Relaxed structures: TaGe2

Films of TaGe2 with (0001) faces were cut to different thicknesses. Each has the bulk's composition, and bare surfaces. The in-plane lattice was held at the bulk's, and all atoms relaxed.

The (0001) surface of TaGe2 (P6222), 6.8 Å film, relaxed in PBE (GPAW):
9
Lattice="5.0015 0 0 -2.5007 4.3314 0 0 0 17.5408" pbc="T T F"
Ge 3.565 0.939 6.343
Ge -1.272 3.65 6.324
Ta 1.047 2.223 6.661
Ge 1.267 0.731 8.77
Ta -1.064 2.273 8.77
Ge 1.391 3.691 8.77
Ta -0.052 4.127 10.88
Ge 0.025 1.405 11.217
Ge 2.596 2.618 11.197

The (0001) surface of TaGe2 (P6222), 9.1 Å film, relaxed in PBE (GPAW):
12
Lattice="5.0015 0 0 -2.5007 4.3314 0 0 0 19.8112" pbc="T T F"
Ge 3.624 0.998 6.26
Ge -1.165 3.637 6.32
Ta 1.119 2.167 6.653
Ge 1.385 3.655 8.729
Ge 1.319 0.679 8.758
Ta -1.087 2.191 8.801
Ta 0.06 4.177 11.011
Ge 0.028 1.305 11.082
Ge 2.573 2.849 11.053
Ta 1.184 2.279 13.158
Ge -1.231 3.521 13.491
Ge 3.448 0.694 13.551

The (0001) surface of TaGe2 (P6222), 11.4 Å film, relaxed in PBE (GPAW):
15
Lattice="5.0015 0 0 -2.5007 4.3314 0 0 0 22.0816" pbc="T T F"
Ge 3.777 0.804 6.282
Ge -1.089 3.424 6.28
Ta 1.405 2.16 6.649
Ge 1.187 0.663 8.721
Ge 1.246 3.684 8.717
Ta 3.678 2.155 8.808
Ta 2.501 0.094 11.041
Ge 0 1.482 11.041
Ge 2.501 2.961 11.041
Ta 1.324 2.155 13.273
Ge 3.815 0.663 13.36
Ge -1.246 3.684 13.364
Ta 3.596 2.16 15.432
Ge 1.225 0.804 15.8
Ge 1.089 3.424 15.802
